Computed properties of Sr2TiOsO6 (Fm-3m)

The starting structure is a calculated one, made by putting other elements into a structure from the Materials Project or the Crystallography Open Database and relaxing it with the learned potential PET-OMat.

We optimised the atoms and lattice with plane-wave r2SCAN in our DFT code, keeping the symmetry. For comparison we relaxed it with the hybrid HSE06 (our DFT code) and PBEsol (our DFT code).

Computing times, on virtual CPUs of a shared AMD EPYC server
Method | k-points | One run
r2SCAN (our DFT code) | 8×8×8 | 26 s on 1 CPU
r2SCAN (VASP) | 8×8×8 | not given
PBEsol (our DFT code) | 8×8×8 | 15 s on 1 CPU
r2SCAN+SOC (VASP) | 8×8×8 | not given
SCAN+rVV10 (VASP) | 8×8×8 | not given
LAK (VASP) | 8×8×8 | not given
HSE06 (our DFT code) | 8×8×8 | 32 s on 8 CPUs
HISS (our DFT code) | 8×8×8 | 34 s on 8 CPUs
One run is the wall time to compute the 10-atom cell from scratch, at fixed geometry with those k-points, plus any analysis of its bands, orbitals and charges, which differs between methods.

HSE06 tends to make a metal's bands too wide and its moments too large, so a GGA is often nearer to measurement. The density of states is a broadened average over interpolated bands, and can be 20% or more from the value at the Fermi level itself.

The crystal is cubic (Fm-3m). Its primitive cell in POSCAR format:
Sr2TiOsO6
1.0
-2.7728 2.7728 3.9214
2.7728 -2.7728 3.9214
2.7728 2.7728 -3.9214
O Ti Sr Os
6 1 2 1
Direct
0.2486 0.2486 0
0.7514 0.7514 0
0.2486 0.2486 0.4972
0.7514 0.7514 0.5028
0.2486 0.7514 0
0.7514 0.2486 0
0 0 0
0.75 0.25 0.5
0.25 0.75 0.5
0.5 0.5 0

At 0 K, PBEsol finds no imaginary vibration at the zone centre, though HSE06 finds it unstable against strain.

Formation energy (eV/atom): r2SCAN gives −2.706, HSE06 gives −2.462, PBEsol gives −2.563
Volume per atom (Å³): r2SCAN gives 12.06, HSE06 gives 11.93, PBEsol gives 11.89
Bulk modulus (GPa): r2SCAN gives 200, PBEsol gives 199
Density of states at E_F (states/eV per atom): r2SCAN gives 0.52, HSE06 gives 0.44, PBEsol gives 0.48
Shear modulus (GPa): r2SCAN gives 99, PBEsol gives 97
Debye temperature from elasticity (K): r2SCAN gives 543, PBEsol gives 536

It has no band gap in r2SCAN, and the states at the Fermi level are mainly Os d and O p. It has none in HSE06 or HISS either.